Computed properties of Hf5MoC4 (P-3m1)

Hf5MoC4 was derived from Ti5VC4 (P-3m1; itself made from Ti3C2 by substitution) by replacing Ti by Hf, then replacing V by Mo.

PBEsol: plane-wave DFT (VASP), gave the structure
MACE-MPA-0: machine-learned potential, relaxed for itself

Computing times, on virtual CPUs of a shared server
Method | k-points | One run
PBEsol (VASP) | 11×11×2 | 3.9 min on 1 CPU
r2SCAN (VASP) | 11×11×2 | 6.9 min on 2 CPUs
MACE-MPA-0 | n/a | under 1 s on 1 CPU
One run is the wall time to compute the 10-atom cell from scratch, at fixed geometry with those k-points, plus any analysis of its bands, orbitals and charges, which differs between methods.

A machine-learned potential finds that this structure, once disturbed, distorts and gains at least 74 meV per atom. The density of states is a broadened average over interpolated bands, and can be 20% or more from the value at the Fermi level itself. The formation energy's elemental references include diamond-cubic C. A review of the runs doubts the density of states, as the k-mesh, or the interpolation on it, may be too coarse.

data_Hf5MoC4
_symmetry_space_group_name_H-M 'P-3m1'
_symmetry_Int_Tables_number 164
_cell_length_a 3.225
_cell_length_b 3.225
_cell_length_c 15.96
_cell_angle_alpha 90
_cell_angle_beta 90
_cell_angle_gamma 120
loop_
_atom_site_label
_atom_site_fract_x
_atom_site_fract_y
_atom_site_fract_z
C1 0.3333 0.6667 0.0865
C2 0.3333 0.6667 0.4219
Hf1 0.6667 0.3333 0.1587
Hf2 0.6667 0.3333 0.3515
Hf3 0 0 0
Mo1 0 0 0.5

At 0 K, MACE-MPA-0 finds it unstable against strain.

Formation energy (eV/atom): PBEsol gives −0.598, MACE-MPA-0 gives −0.577
Volume per atom (Å³): PBEsol gives 14.38, MACE-MPA-0 gives 14.73
Density of states at E_F (states/eV per atom): PBEsol gives 0.38

It has no band gap in PBEsol, and the states at the Fermi level are mainly Hf d and Mo d.